Computed properties of CaCuZn (Imma)

This crystal was derived from CaRuZn (Imma) by replacing Ru by Cu.

Method
The DFT code relaxed the cell in r2SCAN, with the DFT code's soft PAW datasets, plane waves to 500 eV, Gaussian smearing of 0.1 eV. A copy was also relaxed with the hybrid HSE06.

Computing times, on virtual CPUs of a shared Intel Xeon server
Method | k-points | One run
r2SCAN | 10×10×10 | 2.5 min on 1 CPU
r2SCAN+SOC | 10×10×10 | 2.1 min on 2 CPUs
HSE06 | 8×8×8 | 90 s on 8 CPUs
One run is the wall time to compute the 6-atom cell from scratch, at fixed geometry with those k-points, plus any analysis of its bands, orbitals and charges, which differs between methods.

The plasma energy is the unscreened one, from the bands' slopes on the Fermi surface, which was sampled on a fine grid of its own, and not on the k-mesh. It is not the plasmon's energy, which is shifted by transitions between bands. Among metals that have been measured, Drude fits to optical data mostly come within 10% of such values for simple and noble metals. They are up to about 40% lower for transition metals and their compounds, and lower still for strongly correlated ones. The mean over directions is a root mean square. The resistivity is only the part that phonons cause in a perfect, ordered crystal, by the Boltzmann equation with harmonic phonons and no thermal expansion. In tests, half of 74 compounds measured 1.1 to 2 times r2SCAN's value, or 1.2 to 2.1 times PBEsol's, in part from their defects. A quarter measured more, carbides often several times as much, and a few about a third less than was computed. The mean over directions is the inverse of the mean conductivity, and is near a polycrystal's value. HSE06 tends to make a metal's bands too wide and its moments too large, so a GGA is often nearer to measurement.

Structure
{"space_group": "Imma (No. 74)", "abc_angstrom": [5.369, 5.435, 7.539], "angles": [90, 90, 90], "sites": [["Ca", "4e", 0, 0.25, 0.1265], ["Zn", "4d", 0.25, 0.25, 0.75], ["Cu", "4b", 0, 0, 0.5]]}

Properties
Property | r2SCAN | HSE06
Formation energy (eV/atom) | −0.168 | −0.144
Volume per atom (Å³) | 18.33 | 19.47
Resistivity from phonons at 300 K (mean over directions), in μΩ cm | 16.8 | n/a
Drude plasma energy (mean over directions), in eV | 5.96 | n/a

It has no band gap in r2SCAN. It has none in HSE06 either.

Stability
At 0 K, r2SCAN finds no imaginary vibration in a supercell of 48 atoms.